Crystal record: Sn2PtWS3Se5 (Pm)

This crystal was modelled from Sn2Pt2S3Se5 (Pm; itself made from SnSe2 by substitution) by replacing 50% of the Pt by W in an ordered pattern.

Structure relaxed by rVV10 in our DFT code. Relaxed separately: r2SCAN+rVV10 (our DFT code) and optPBE-vdW (VASP).

Computing times, on virtual CPUs of a shared Intel Xeon server
Method | k-points | One run
rVV10 (our DFT code) | 6×9×3 | 4.4 min on 2 CPUs
optPBE-vdW (VASP) | 6×9×3 | not given
r2SCAN+rVV10 (our DFT code) | 6×9×3 | 2.2 min on 4 CPUs
HSE06 (our DFT code) | 3×5×2 | 6.1 min on 2 CPUs
HISS+SOC (our DFT code) | 3×5×2 | 15 min on 8 CPUs
One run is the wall time to compute the 12-atom cell from scratch, at fixed geometry with those k-points, plus any analysis of its bands, orbitals and charges, which differs between methods.

A machine-learned potential finds that this structure, once disturbed, distorts and gains at least 25 meV per atom. The formation energy's elemental references include the S8 molecule. optPBE-vdW is a nonlocal van der Waals functional whose exchange was fitted to molecular dimers. The density of states is a broadened average over interpolated bands, and can be 20% or more from the value at the Fermi level itself. The geometry comes from the rVV10 functional, which tends to make lattice constants too large, by up to about 3%.

data_Sn2PtWS3Se5
_symmetry_space_group_name_H-M 'Pm'
_symmetry_Int_Tables_number 6
_cell_length_a 5.61
_cell_length_b 3.72
_cell_length_c 13.883
_cell_angle_alpha 90
_cell_angle_beta 92.87
_cell_angle_gamma 90
loop_
_atom_site_label
_atom_site_fract_x
_atom_site_fract_y
_atom_site_fract_z
S1 0.7807 0.5 0.0563
S2 0.7298 0.5 0.6043
S3 0.2936 0 0.124
Se1 0.2564 0.5 0.9048
Se2 0.2432 0 0.6803
Se3 0.7613 0 0.8311
Se4 0.2635 0.5 0.4376
Se5 0.6921 0 0.3374
Sn1 0.9637 0 0.5101
Sn2 0.9946 0.5 0.2612
W1 0.0266 0 0.0038
Pt1 0.9945 0.5 0.7491

Property | rVV10 | r2SCAN+rVV10 | optPBE-vdW
Formation energy (eV/atom) | −0.358 | n/a | n/a
Volume per atom (Å³) | 24.11 | 23.47 | 24.80
Bulk modulus (GPa) | 32 | 33 | n/a
Density of states within 0.4 eV of E_F (states/eV per atom) | 0.33 | 0.25 | 0.33
Shear modulus (GPa) | 17 | 16 | n/a

It has no band gap in rVV10, and the states at the Fermi level are mainly Se p and W d.

At 0 K, rVV10 finds no imaginary vibration at the zone centre.